Relaxed structures: Pb2TeS

Films of Pb2TeS with (11-20) faces were cut to different thicknesses. Each has the bulk's composition, and bare surfaces. Indices refer to the conventional cell of the ordered crystal (R-3m). On the cubic axes of the simpler crystal in which S and Te aren't told apart, (11-20) is of the type {110}. The in-plane lattice was held at the bulk's, and all atoms relaxed.

The (11-20) surface of Pb2TeS (R-3m), 4.4 Å film, relaxed in r2SCAN (VASP):
8
Lattice="7.646 -0.0013 0 -2.5569 7.2208 0 0 0 15.1816" pbc="T T F"
Te 3.823 -0.001 6.478
Pb 1.133 1.908 6.606
Pb 3.956 5.312 6.606
S -1.278 3.61 7.019
S 0 0 8.163
Pb 5.234 1.701 8.576
Pb -0.145 5.518 8.576
Te 2.545 3.61 8.703

The (11-20) surface of Pb2TeS (R-3m), 6.5 Å film, relaxed in r2SCAN (VASP):
12
Lattice="7.646 -0.0013 0 -2.5569 7.2208 0 0 0 17.3631" pbc="T T F"
Te 3.823 -0.001 6.305
Pb 0.883 1.858 6.633
Pb 4.206 5.361 6.633
S -1.278 3.61 6.77
S 0 0 8.682
Pb 5.055 1.652 8.682
Te 2.545 3.61 8.682
Pb 0.034 5.568 8.682
S -1.278 3.61 10.593
Pb 0.883 1.858 10.73
Pb 4.206 5.361 10.73
Te 3.823 -0.001 11.058

The (11-20) surface of Pb2TeS (R-3m), 8.7 Å film, relaxed in r2SCAN (VASP):
16
Lattice="7.646 -0.0013 0 -2.5569 7.2208 0 0 0 19.5447" pbc="T T F"
Te 3.823 -0.001 6.299
Pb 1.052 1.819 6.462
Pb 4.037 5.4 6.462
S -1.278 3.61 6.724
S 0 0 8.21
Pb 5.211 1.746 8.392
Te 2.545 3.61 8.435
Pb -0.122 5.473 8.392
Te 3.823 -0.001 11.11
Pb 1.156 1.863 11.153
Pb 3.933 5.357 11.153
S -1.278 3.61 11.335
S 0 0 12.821
Pb 5.316 1.79 13.083
Pb -0.227 5.43 13.083
Te 2.545 3.61 13.246

The (11-20) surface of Pb2TeS (R-3m), 10.9 Å film, relaxed in r2SCAN (VASP):
20
Lattice="7.646 -0.0013 0 -2.5569 7.2208 0 0 0 21.7263" pbc="T T F"
Te 3.823 -0.001 6.282
Pb 1.031 1.799 6.59
Pb 4.058 5.421 6.59
S -1.278 3.61 6.688
S 0 0 8.467
Pb 5.179 1.774 8.491
Pb -0.09 5.445 8.491
Te 2.545 3.61 8.623
Te 3.823 -0.001 10.863
Pb 1.007 1.816 10.863
S -1.278 3.61 10.863
Pb 4.082 5.404 10.863
Te 2.545 3.61 13.103
Pb 5.179 1.774 13.235
Pb -0.09 5.445 13.235
S 0 0 13.26
S -1.278 3.61 15.039
Pb 1.031 1.799 15.137
Pb 4.058 5.421 15.137
Te 3.823 -0.001 15.444

The (11-20) surface of Pb2TeS (R-3m), 10.9 Å film, relaxed in PBEsol (Quantum ESPRESSO):
20
Lattice="7.5458 0.0002 0 -2.522 7.1222 0 0 0 21.7263" pbc="T T F"
Te 3.773 0 6.369
Pb 1.039 1.752 6.654
S -1.261 3.561 6.714
Pb 3.985 5.37 6.654
S 0 0 8.56
Pb 5.135 1.781 8.553
Pb -0.111 5.341 8.553
Te 2.512 3.561 8.671
Te 3.773 0 10.863
Pb 1.018 1.74 10.863
S -1.261 3.561 10.863
Pb 4.006 5.383 10.863
Te 2.512 3.561 13.056
S 0 0 13.166
Pb 5.135 1.781 13.174
Pb -0.111 5.341 13.174
S -1.261 3.561 15.013
Pb 1.039 1.752 15.072
Pb 3.985 5.37 15.072
Te 3.773 0 15.358
